Relaxed structures: K5Cl3Br2

Films of K5Cl3Br2 with (11-20) faces were cut to different thicknesses. Each has the bulk's composition, and bare surfaces. Indices refer to the conventional cell of the ordered crystal (R-3m). On the cubic axes of the simpler crystal in which Cl and Br aren't told apart, (11-20) is of the type {110}. The in-plane lattice was held at the bulk's, and all atoms relaxed.

K5Cl3Br2 (R-3m), relaxed in PBEsol (Quantum ESPRESSO):
{"group": "R-3m", "cell": {"a": 4.482, "c": 55.021}, "sites": [["Br", "6c", 0, 0, 0.0993], ["Cl", "3b", 0, 0, 0.5], ["Cl", "6c", 0, 0, 0.3013], ["K", "3a", 0, 0, 0], ["K", "6c", 0, 0, 0.1987], ["K", "6c", 0, 0, 0.3974]]}

The (11-20) surface of K5Cl3Br2 (R-3m), 4.5 Å film, relaxed in PBEsol (Quantum ESPRESSO):
20
Lattice="18.5231 0 0 -1.0848 7.6878 0 0 0 15.2504" pbc="T T F"
Br 12.553 3.052 6.383
Br 4.885 4.636 6.383
Cl 1.598 1.577 6.635
Cl 15.841 6.11 6.635
Cl 9.262 0 6.673
K 14.803 0.666 6.704
K 7.129 2.236 6.686
K -0.542 3.844 6.696
K 10.309 5.452 6.686
K 2.636 7.022 6.704
K 3.178 3.178 8.546
K 14.26 4.51 8.546
K 0 0 8.554
K 10.852 1.608 8.564
Cl 16.383 2.266 8.615
Cl 8.719 3.844 8.578
Cl 1.055 5.421 8.615
K 6.587 6.08 8.564
Br 5.427 0.792 8.867
Br 12.011 6.895 8.867

The (11-20) surface of K5Cl3Br2 (R-3m), 6.8 Å film, relaxed in PBEsol (Quantum ESPRESSO):
30
Lattice="18.5231 0 0 -1.0848 7.6878 0 0 0 17.5008" pbc="T T F"
Br 12.558 3.063 6.413
Br 4.881 4.625 6.413
Cl 9.262 0 6.634
K 14.874 0.698 6.577
Cl 1.556 1.579 6.619
K 7.189 2.269 6.593
K 10.249 5.419 6.593
Cl 15.882 6.109 6.619
K 2.564 6.99 6.577
K -0.542 3.844 6.682
K 0 0 8.75
Br 5.413 0.781 8.75
K 10.871 1.562 8.75
Cl 16.365 2.267 8.75
K 3.185 3.125 8.75
Cl 8.719 3.844 8.75
K 14.253 4.563 8.75
Cl 1.073 5.421 8.75
K 6.567 6.126 8.75
Br 12.025 6.907 8.75
K -0.542 3.844 10.819
Cl 9.262 0 10.867
K 14.874 0.698 10.924
Cl 1.556 1.579 10.881
K 7.189 2.269 10.908
K 10.249 5.419 10.908
Cl 15.882 6.109 10.881
K 2.564 6.99 10.924
Br 12.558 3.063 11.087
Br 4.881 4.625 11.087

The (11-20) surface of K5Cl3Br2 (R-3m), 9.0 Å film, relaxed in PBEsol (Quantum ESPRESSO):
40
Lattice="18.5231 0 0 -1.0848 7.6878 0 0 0 19.7512" pbc="T T F"
Br 12.56 3.058 6.391
Br 4.878 4.629 6.391
Cl 9.262 0 6.601
K 14.87 0.712 6.616
Cl 1.54 1.555 6.627
K 7.174 2.28 6.608
K 10.264 5.408 6.608
Cl 15.898 6.133 6.627
K 2.568 6.976 6.616
K -0.542 3.844 6.716
K 3.171 3.112 8.647
K 14.267 4.576 8.647
K 0 0 8.728
Br 5.424 0.78 8.745
K 10.841 1.552 8.655
Cl 16.372 2.275 8.742
Cl 8.719 3.844 8.713
Cl 1.066 5.413 8.742
K 6.597 6.136 8.655
Br 12.014 6.908 8.745
Cl 9.262 0 11.038
Cl 1.608 1.569 11.009
Br 12.556 3.064 11.006
K -0.542 3.844 11.023
Br 4.882 4.624 11.006
Cl 15.83 6.118 11.009
K 14.809 0.732 11.105
K 7.14 2.292 11.096
K 10.299 5.396 11.096
K 2.629 6.956 11.105
K 0 0 13.036
K 10.807 1.564 13.143
Cl 16.44 2.289 13.124
K 3.11 3.132 13.135
K 14.328 4.556 13.135
Cl 0.998 5.399 13.124
K 6.632 6.124 13.143
Cl 8.719 3.844 13.15
Br 5.421 0.786 13.36
Br 12.018 6.902 13.36
